Relaxed structures: Ga2AlAs3

The Al and Ga atoms of Ga2AlAs3 were arranged in different patterns on the sites that they share. All patterns used one cell of 12 atoms with 6 of these sites, and the atoms and the lattice relaxed.

Ga2AlAs3 (Cc), relaxed in PBE (GPAW):
{"group": "Cc", "cell": {"a": 7.05, "b": 12.211, "c": 7.051, "beta": 109.47}, "sites": [["Al", "4a", 0.4167, 0.4169, 0.5007], ["As", "4a", 0.0403, 0.0826, 0.3741], ["As", "4a", 0.0407, 0.2492, 0.8758], ["As", "4a", 0.0431, 0.4166, 0.376], ["Ga", "4a", 0.4161, 0.0833, 0.5003], ["Ga", "4a", 0.4163, 0.2501, 0.0002]]}

Ga2AlAs3 (Cm), relaxed in PBE (GPAW):
{"group": "Cm", "cell": {"a": 7.05, "b": 12.212, "c": 7.049, "beta": 109.46}, "sites": [["Al", "4b", 0.1662, 0.1666, 0.9998], ["As", "2a", 0.2903, 0, 0.8765], ["As", "2a", 0.2914, 0.5, 0.3756], ["As", "4b", 0.2908, 0.1666, 0.3735], ["As", "4b", 0.2925, 0.3326, 0.8766], ["Ga", "2a", 0.1662, 0.5, 0], ["Ga", "2a", 0.1669, 0, 0.5007], ["Ga", "4b", 0.1663, 0.3332, 0.5008]]}
